Computed properties of Ag4LiI5 (R-3m)

Ag4LiI5 was derived from Na4LiI5 (R-3m) by replacing Na by Ag.

Structure relaxed by r2SCAN in our DFT code. Also run on that structure: the hybrid HSE06 (VASP) and r2SCAN+SOC (our DFT code). Relaxed separately: PBEsol (our DFT code).

Computing times, on virtual CPUs of a shared AMD EPYC server
Method | k-points | One run
r2SCAN (our DFT code) | 6×6×6 | 64 s on 1 CPU
PBEsol (our DFT code) | 6×6×6 | 51 s on 1 CPU
r2SCAN+SOC (our DFT code) | 6×6×6 | 92 s on 2 CPUs
HSE06 (VASP) | 3×3×3 | not given
HISS+SOC (our DFT code) | 3×3×3 | 2.2 min on 6 CPUs
One run is the wall time to compute the 10-atom cell from scratch, at fixed geometry with those k-points, plus any analysis of its bands, orbitals and charges, which differs between methods.

The formation energy's elemental references include the I2 molecule.

The crystal is trigonal, R-3m (No. 166, hexagonal axes), with a = 4.326 Å, c = 52.838 Å. Its sites are Li 3a (0, 0, 0); Ag 6c (0, 0, 0.2002), 6c (0, 0, 0.3996); I 3b (0, 0, 1/2), 6c (0, 0, 0.0996), 6c (0, 0, 0.3009). Li has 6 I at 3.03 Å; Ag has 6 I at 3.06 to 3.07 Å.

Property | Method and value
Band gap (eV) | r2SCAN gives 1.57, HSE06 gives 2.21, PBEsol gives 0.81, r2SCAN+SOC gives 1.33
Formation energy (eV/atom) | r2SCAN gives −0.605, PBEsol gives −0.512
Volume per atom (Å³) | r2SCAN gives 28.54, PBEsol gives 26.68
Bulk modulus (GPa) | PBEsol gives 39
Harmonic-mean electron mass (m_e) | r2SCAN gives 0.343, PBEsol gives 0.308
Mean electronic permittivity | r2SCAN gives 5.77
Shear modulus (GPa) | PBEsol gives 14
Debye temperature from elasticity (K) | PBEsol gives 161
Highest TO phonon at Γ (cm⁻¹) | r2SCAN gives 247, PBEsol gives 257

In r2SCAN the gap is indirect; the valence edge is mainly I p and Ag d; the conduction edge is mainly Ag s.

At 0 K, r2SCAN finds a vibration that is very soft or unstable.